Relaxed structures: Ca6S5Se

Hydrostatic pressure was applied to Ca6S5Se. The atoms and the lattice relaxed at each pressure.

Ca6S5Se (C2/m), relaxed in r2SCAN+D3(BJ)-ATM:
{"group": "C2/m", "cell": {"a": 6.991, "b": 12.108, "c": 6.989, "beta": 109.48}, "sites": [["Ca", "4i", 0.2452, 0.5, 0.2534], ["Ca", "8j", 0.2461, 0.3303, 0.7475], ["S", "2d", 0, 0.5, 0.5], ["S", "4g", 0, 0.3334, 0], ["S", "4h", 0, 0.166, 0.5], ["Se", "2a", 0, 0, 0]]}

Ca6S5Se (C2/m), at 2 GPa, relaxed in r2SCAN:
{"group": "C2/m", "cell": {"a": 6.953, "b": 12.042, "c": 6.952, "beta": 109.48}, "sites": [["Ca", "4i", 0.2452, 0.5, 0.2534], ["Ca", "8j", 0.2461, 0.3303, 0.7474], ["S", "2d", 0, 0.5, 0.5], ["S", "4g", 0, 0.3333, 0], ["S", "4h", 0, 0.1659, 0.5], ["Se", "2a", 0, 0, 0]]}

Ca6S5Se (C2/m), at 2 GPa, relaxed in PBEsol:
{"group": "C2/m", "cell": {"a": 6.876, "b": 11.909, "c": 6.875, "beta": 109.48}, "sites": [["Ca", "4i", 0.245, 0.5, 0.2533], ["Ca", "8j", 0.2459, 0.3302, 0.7472], ["S", "2d", 0, 0.5, 0.5], ["S", "4g", 0, 0.3333, 0], ["S", "4h", 0, 0.1656, 0.5], ["Se", "2a", 0, 0, 0]]}

Ca6S5Se (C2/m), at 2 GPa, relaxed in r2SCAN+D3(BJ)-ATM:
{"group": "C2/m", "cell": {"a": 6.92, "b": 11.985, "c": 6.919, "beta": 109.48}, "sites": [["Ca", "4i", 0.2452, 0.5, 0.2533], ["Ca", "8j", 0.2461, 0.3303, 0.7473], ["S", "2d", 0, 0.5, 0.5], ["S", "4g", 0, 0.3333, 0], ["S", "4h", 0, 0.1658, 0.5], ["Se", "2a", 0, 0, 0]]}

Ca6S5Se (C2/m), at 4 GPa, relaxed in r2SCAN:
{"group": "C2/m", "cell": {"a": 6.889, "b": 11.931, "c": 6.888, "beta": 109.48}, "sites": [["Ca", "4i", 0.2451, 0.5, 0.2532], ["Ca", "8j", 0.2461, 0.3303, 0.7473], ["S", "2d", 0, 0.5, 0.5], ["S", "4g", 0, 0.3333, 0], ["S", "4h", 0, 0.1657, 0.5], ["Se", "2a", 0, 0, 0]]}

Ca6S5Se (C2/m), at 4 GPa, relaxed in PBEsol:
{"group": "C2/m", "cell": {"a": 6.813, "b": 11.799, "c": 6.811, "beta": 109.48}, "sites": [["Ca", "4i", 0.2449, 0.5, 0.2532], ["Ca", "8j", 0.2459, 0.3302, 0.7471], ["S", "2d", 0, 0.5, 0.5], ["S", "4g", 0, 0.3333, 0], ["S", "4h", 0, 0.1654, 0.5], ["Se", "2a", 0, 0, 0]]}

Ca6S5Se (C2/m), at 4 GPa, relaxed in r2SCAN+D3(BJ)-ATM:
{"group": "C2/m", "cell": {"a": 6.858, "b": 11.877, "c": 6.857, "beta": 109.48}, "sites": [["Ca", "4i", 0.2451, 0.5, 0.2532], ["Ca", "8j", 0.246, 0.3303, 0.7472], ["S", "2d", 0, 0.5, 0.5], ["S", "4g", 0, 0.3333, 0], ["S", "4h", 0, 0.1656, 0.5], ["Se", "2a", 0, 0, 0]]}

Ca6S5Se (C2/m), at 6 GPa, relaxed in r2SCAN:
{"group": "C2/m", "cell": {"a": 6.831, "b": 11.831, "c": 6.83, "beta": 109.48}, "sites": [["Ca", "4i", 0.2451, 0.5, 0.2531], ["Ca", "8j", 0.246, 0.3303, 0.7472], ["S", "2d", 0, 0.5, 0.5], ["S", "4g", 0, 0.3333, 0], ["S", "4h", 0, 0.1655, 0.5], ["Se", "2a", 0, 0, 0]]}

Ca6S5Se (C2/m), at 6 GPa, relaxed in PBEsol:
{"group": "C2/m", "cell": {"a": 6.756, "b": 11.701, "c": 6.755, "beta": 109.48}, "sites": [["Ca", "4i", 0.2449, 0.5, 0.253], ["Ca", "8j", 0.2459, 0.3302, 0.747], ["S", "2d", 0, 0.5, 0.5], ["S", "4g", 0, 0.3332, 0], ["S", "4h", 0, 0.1652, 0.5], ["Se", "2a", 0, 0, 0]]}

Ca6S5Se (C2/m), at 6 GPa, relaxed in r2SCAN+D3(BJ)-ATM:
{"group": "C2/m", "cell": {"a": 6.802, "b": 11.781, "c": 6.801, "beta": 109.48}, "sites": [["Ca", "4i", 0.2451, 0.5, 0.2531], ["Ca", "8j", 0.246, 0.3303, 0.7471], ["S", "2d", 0, 0.5, 0.5], ["S", "4g", 0, 0.3333, 0], ["S", "4h", 0, 0.1654, 0.5], ["Se", "2a", 0, 0, 0]]}

Ca6S5Se (C2/m), at 8 GPa, relaxed in r2SCAN:
{"group": "C2/m", "cell": {"a": 6.779, "b": 11.74, "c": 6.778, "beta": 109.48}, "sites": [["Ca", "4i", 0.245, 0.5, 0.253], ["Ca", "8j", 0.246, 0.3303, 0.7471], ["S", "2d", 0, 0.5, 0.5], ["S", "4g", 0, 0.3333, 0], ["S", "4h", 0, 0.1654, 0.5], ["Se", "2a", 0, 0, 0]]}

Ca6S5Se (C2/m), at 8 GPa, relaxed in PBEsol:
{"group": "C2/m", "cell": {"a": 6.705, "b": 11.611, "c": 6.703, "beta": 109.48}, "sites": [["Ca", "4i", 0.2448, 0.5, 0.2529], ["Ca", "8j", 0.2458, 0.3302, 0.7469], ["S", "2d", 0, 0.5, 0.5], ["S", "4g", 0, 0.3332, 0], ["S", "4h", 0, 0.1651, 0.5], ["Se", "2a", 0, 0, 0]]}

Ca6S5Se (C2/m), at 8 GPa, relaxed in r2SCAN+D3(BJ)-ATM:
{"group": "C2/m", "cell": {"a": 6.752, "b": 11.693, "c": 6.751, "beta": 109.48}, "sites": [["Ca", "4i", 0.245, 0.5, 0.2529], ["Ca", "8j", 0.246, 0.3303, 0.747], ["S", "2d", 0, 0.5, 0.5], ["S", "4g", 0, 0.3332, 0], ["S", "4h", 0, 0.1653, 0.5], ["Se", "2a", 0, 0, 0]]}
